Nb5Ru3 (Cmmm)

Nb5Ru3 was built from V5Ru3 (Cmmm) by replacing V by Nb.

Structure relaxed by r2SCAN in the program VASP. Also run on that structure: TPSS (VASP). Relaxed separately: PBEsol (VASP) and the machine-learned potential PET-OMat-S.

Computing times, on virtual CPUs of a shared Intel Xeon server
Method | k-points | One run
r2SCAN (VASP) | 8×8×9 | not given
r2SCAN (GPAW) | 8×8×9 | 3.8 min on 8 CPUs
PBEsol (VASP) | 8×8×9 | not given
MS-PBEl (VASP) | 8×8×9 | not given
TPSS (VASP) | 8×8×9 | not given
PET-OMat-S | n/a | under 1 s on 1 CPU
One run is the wall time to compute the 8-atom cell from scratch, at fixed geometry with those k-points, plus any analysis of its bands, orbitals and charges, which differs between methods.

The density of states is a broadened average over interpolated bands, and can be 20% or more from the value at the Fermi level itself.

The crystal is orthorhombic (Cmmm). Its primitive cell in extended XYZ format, in Å:
8
Lattice="3.1879 -4.5055 0 3.1879 4.5055 0 0 0 4.511" pbc="T T T"
Nb 0 0 0
Nb 1.594 2.253 0
Nb 1.594 -2.253 0
Nb 1.593 0 2.255
Nb 4.783 0 2.255
Ru 3.188 0 0
Ru 3.188 -2.219 2.255
Ru 3.188 2.219 2.255

At 0 K, PET-OMat-S finds no imaginary vibration in a supercell of 64 atoms.

Property | Method and value
Formation energy (eV/atom) | r2SCAN gives −0.289, PBEsol gives −0.230, PET-OMat-S gives −0.206
Volume per atom (Å³) | r2SCAN gives 16.20, PBEsol gives 15.83, PET-OMat-S gives 16.55
Bulk modulus (GPa) | PET-OMat-S gives 214
Density of states within 0.4 eV of E_F (states/eV per atom) | r2SCAN gives 0.75, PBEsol gives 0.82, TPSS gives 0.84

It has no band gap in r2SCAN, and the states at the Fermi level are mainly Nb d and Ru d.